Relaxed structures: Ag4Al5

Films of Ag4Al5 with (100) faces were cut to different thicknesses. Each has the bulk's composition, and bare surfaces. Indices refer to the conventional cell of the ordered crystal (I4/mmm). On the cubic axes of the simpler crystal in which Al and Ag aren't told apart, (100) is of the type {110}. The in-plane lattice was held at the bulk's, and all atoms relaxed.

Ag4Al5 (I4/mmm), relaxed in PBEsol:
{"group": "I4/mmm", "cell": {"a": 8.552, "c": 4.014}, "sites": [["Ag", "8i", 0, 0.3239, 0], ["Al", "2a", 0, 0, 0], ["Al", "8h", 0.1673, 0.1673, 0.5]]}

The (100) surface of Ag4Al5 (I4/mmm), 4.3 Å film, relaxed in r2SCAN:
9
Lattice="8.5996 0 0 0 4.0217 0 0 0 16.0128" pbc="T T F"
Ag 0 0 6.621
Al 2.948 0 6.606
Al 5.652 0 6.606
Ag 1.59 2.011 8.006
Al 4.3 2.011 8.006
Ag 7.009 2.011 8.006
Ag 0 0 9.392
Al 2.948 0 9.407
Al 5.652 0 9.407

The (100) surface of Ag4Al5 (I4/mmm), 4.3 Å film, relaxed in PBEsol:
9
Lattice="8.5517 0 0 0 4.014 0 0 0 16.0128" pbc="T T F"
Ag 0 0 6.642
Al 2.908 0 6.598
Al 5.644 0 6.598
Ag 1.578 2.007 8.006
Al 4.276 2.007 8.006
Ag 6.974 2.007 8.006
Ag 0 0 9.371
Al 2.908 0 9.415
Al 5.644 0 9.415

The (100) surface of Ag4Al5 (I4/mmm), 8.6 Å film, relaxed in r2SCAN:
18
Lattice="8.5996 0 0 0 4.0217 0 0 0 20.2892" pbc="T T F"
Ag 0 0 6.564
Al 2.905 0 6.68
Al 5.694 0 6.68
Ag 1.57 2.011 7.846
Ag 7.029 2.011 7.846
Al 4.3 2.011 8.079
Ag 0 0 9.446
Al 2.884 0 9.498
Al 5.716 0 9.498
Al 1.416 2.011 10.791
Ag 4.3 2.011 10.843
Al 7.184 2.011 10.791
Al 0 0 12.21
Ag 2.729 0 12.444
Ag 5.87 0 12.444
Al 1.394 2.011 13.609
Al 7.205 2.011 13.609
Ag 4.3 2.011 13.725

The (100) surface of Ag4Al5 (I4/mmm), 8.6 Å film, relaxed in PBEsol:
18
Lattice="8.5517 0 0 0 4.014 0 0 0 20.2892" pbc="T T F"
Ag 0 0 6.611
Al 2.85 0 6.664
Al 5.701 0 6.664
Ag 1.554 2.007 7.875
Ag 6.998 2.007 7.875
Al 4.276 2.007 8.079
Ag 0 0 9.454
Al 2.858 0 9.503
Al 5.693 0 9.503
Al 1.417 2.007 10.787
Ag 4.276 2.007 10.835
Al 7.134 2.007 10.787
Al 0 0 12.211
Ag 2.722 0 12.414
Ag 5.83 0 12.414
Al 1.426 2.007 13.625
Al 7.126 2.007 13.625
Ag 4.276 2.007 13.678

The (100) surface of Ag4Al5 (I4/mmm), 12.8 Å film, relaxed in r2SCAN:
27
Lattice="8.5996 0 0 0 4.0217 0 0 0 24.5657" pbc="T T F"
Ag 0 0 6.561
Al 2.905 0 6.631
Al 5.695 0 6.631
Ag 1.578 2.011 7.855
Ag 7.022 2.011 7.855
Al 4.3 2.011 8.009
Ag 0 0 9.471
Al 2.874 0 9.454
Al 5.726 0 9.454
Al 1.415 2.011 10.84
Ag 4.3 2.011 10.791
Al 7.184 2.011 10.84
Al 0 0 12.283
Ag 2.763 0 12.283
Ag 5.837 0 12.283
Al 1.415 2.011 13.726
Al 7.184 2.011 13.726
Ag 4.3 2.011 13.775
Ag 0 0 15.095
Al 2.874 0 15.111
Al 5.726 0 15.111
Al 4.3 2.011 16.556
Ag 1.578 2.011 16.711
Ag 7.022 2.011 16.711
Al 2.905 0 17.934
Al 5.695 0 17.934
Ag 0 0 18.005

The (100) surface of Ag4Al5 (I4/mmm), 12.8 Å film, relaxed in PBEsol:
27
Lattice="8.5517 0 0 0 4.014 0 0 0 24.5657" pbc="T T F"
Ag 0 0 6.637
Al 2.855 0 6.646
Al 5.697 0 6.646
Ag 1.56 2.007 7.905
Ag 6.992 2.007 7.905
Al 4.276 2.007 8.027
Ag 0 0 9.505
Al 2.857 0 9.476
Al 5.695 0 9.476
Al 1.422 2.007 10.845
Ag 4.276 2.007 10.806
Al 7.13 2.007 10.845
Al 0 0 12.283
Ag 2.76 0 12.283
Ag 5.792 0 12.283
Al 1.422 2.007 13.721
Al 7.13 2.007 13.721
Ag 4.276 2.007 13.76
Ag 0 0 15.061
Al 2.857 0 15.09
Al 5.695 0 15.09
Al 4.276 2.007 16.539
Ag 1.56 2.007 16.66
Ag 6.992 2.007 16.66
Ag 0 0 17.928
Al 2.855 0 17.92
Al 5.697 0 17.92

The (100) surface of Ag4Al5 (I4/mmm), 17.1 Å film, relaxed in r2SCAN:
36
Lattice="8.5996 0 0 0 4.0217 0 0 0 28.8421" pbc="T T F"
Ag 0 0 6.585
Al 2.889 0 6.655
Al 5.711 0 6.655
Ag 1.571 2.011 7.895
Ag 7.029 2.011 7.895
Al 4.3 2.011 8.028
Ag 0 0 9.492
Al 2.881 0 9.482
Al 5.719 0 9.482
Ag 4.3 2.011 10.805
Al 1.427 2.011 10.851
Al 7.173 2.011 10.851
Al 0 0 12.262
Ag 2.763 0 12.305
Ag 5.837 0 12.305
Al 1.431 2.011 13.693
Al 7.169 2.011 13.693
Ag 4.3 2.011 13.809
Ag 0 0 15.033
Al 2.869 0 15.149
Al 5.731 0 15.149
Ag 1.537 2.011 16.537
Ag 7.063 2.011 16.537
Al 4.3 2.011 16.58
Ag 0 0 18.037
Al 2.873 0 17.992
Al 5.726 0 17.992
Ag 4.3 2.011 19.35
Al 1.419 2.011 19.36
Al 7.181 2.011 19.36
Al 0 0 20.814
Ag 2.729 0 20.947
Ag 5.87 0 20.947
Al 1.411 2.011 22.187
Al 7.189 2.011 22.187
Ag 4.3 2.011 22.257

The (100) surface of Ag4Al5 (I4/mmm), 17.1 Å film, relaxed in PBEsol:
36
Lattice="8.5517 0 0 0 4.014 0 0 0 28.8421" pbc="T T F"
Ag 0 0 6.668
Al 2.834 0 6.675
Al 5.717 0 6.675
Ag 1.553 2.007 7.953
Ag 6.998 2.007 7.953
Al 4.276 2.007 8.056
Ag 0 0 9.532
Al 2.863 0 9.513
Al 5.689 0 9.513
Ag 4.276 2.007 10.837
Al 1.429 2.007 10.864
Al 7.123 2.007 10.864
Al 0 0 12.278
Ag 2.757 0 12.319
Ag 5.794 0 12.319
Al 1.431 2.007 13.705
Al 7.121 2.007 13.705
Ag 4.276 2.007 13.805
Ag 0 0 15.037
Al 2.845 0 15.137
Al 5.707 0 15.137
Ag 1.518 2.007 16.523
Ag 7.033 2.007 16.523
Al 4.276 2.007 16.565
Ag 0 0 18.005
Al 2.847 0 17.978
Al 5.705 0 17.978
Al 1.413 2.007 19.329
Ag 4.276 2.007 19.31
Al 7.138 2.007 19.329
Al 0 0 20.786
Ag 2.723 0 20.889
Ag 5.829 0 20.889
Al 1.442 2.007 22.167
Ag 4.276 2.007 22.174
Al 7.11 2.007 22.167
